Relaxed structures: HfSe2

Sheets with different numbers of (0001) layers were taken from layered HfSe2, stacked as in the bulk. Each sheet stands free in vacuum, and its atoms and in-plane lattice relaxed.

A sheet of HfSe2 (P-3m1), 2 layers, relaxed in PBE+D3(BJ):
6
Lattice="3.7298 0 0 -1.8649 3.2301 0 0 0 22.2396" pbc="T T F"
Se 0 2.153 6.484
Hf 0 0 8.07
Se 1.865 1.077 9.652
Se 0 2.153 12.588
Hf 0 0 14.17
Se 1.865 1.077 15.756

A sheet of HfSe2 (P-3m1), 4 layers, relaxed in PBE+D3(BJ):
12
Lattice="3.7263 0 0 -1.8631 3.227 0 0 0 34.3707" pbc="T T F"
Se 0 2.151 6.477
Hf 0 0 8.064
Se 1.863 1.076 9.648
Se 0 2.151 12.566
Hf 0 0 14.149
Se 1.863 1.076 15.732
Se 0 2.151 18.639
Hf 0 0 20.222
Se 1.863 1.076 21.805
Se 0 2.151 24.723
Hf 0 0 26.307
Se 1.863 1.076 27.894
